Relaxed structures: CdTe

Films of CdTe with (10-10) faces were cut to different thicknesses. Each has the bulk's composition, and bare surfaces. The in-plane lattice was held at the bulk's, and all atoms relaxed.

The (10-10) surface of CdTe (P63mc), 3.9 Å film, relaxed in LDA (VASP):
4
Lattice="4.5342 0 0 0 7.4443 0 0 0 14.309" pbc="T T F"
Te 2.267 4.828 6.13
Cd 0 3.547 6.977
Cd 2.267 7.269 7.332
Te 0 1.106 8.179

The (10-10) surface of CdTe (P63mc), 7.9 Å film, relaxed in LDA (VASP):
8
Lattice="4.5342 0 0 0 7.4443 0 0 0 18.2358" pbc="T T F"
Te 2.267 4.614 6.228
Cd 2.267 7.108 7.214
Cd 0 3.949 7.676
Te 0 1.079 7.873
Te 0 4.801 10.362
Cd 0 0.227 10.56
Cd 2.267 3.386 11.021
Te 2.267 0.892 12.008

The (10-10) surface of CdTe (P63mc), 11.8 Å film, relaxed in LDA (VASP):
12
Lattice="4.5342 0 0 0 7.4443 0 0 0 22.1627" pbc="T T F"
Te 2.267 4.565 6.235
Cd 2.267 7.065 7.197
Cd 0 3.904 7.684
Te 0 1.041 7.851
Te 0 4.739 10.359
Cd 0 0.089 10.491
Cd 2.267 3.811 11.671
Te 2.267 1.017 11.803
Te 2.267 4.763 14.312
Cd 2.267 0.182 14.478
Cd 0 3.342 14.966
Te 0 0.843 15.928

The (10-10) surface of CdTe (P63mc), 15.7 Å film, relaxed in LDA (VASP):
16
Lattice="4.5342 0 0 0 7.4443 0 0 0 26.0895" pbc="T T F"
Te 2.267 4.537 6.243
Cd 2.267 7.043 7.187
Cd 0 3.888 7.699
Te 0 1.022 7.833
Te 0 4.714 10.375
Cd 0 0.061 10.467
Cd 2.267 3.789 11.691
Te 2.267 1.001 11.773
Te 2.267 4.723 14.317
Cd 2.267 0.067 14.399
Cd 0 3.783 15.623
Te 0 0.992 15.715
Te 0 4.744 18.257
Cd 0 0.166 18.39
Cd 2.267 3.321 18.903
Te 2.267 0.815 19.846
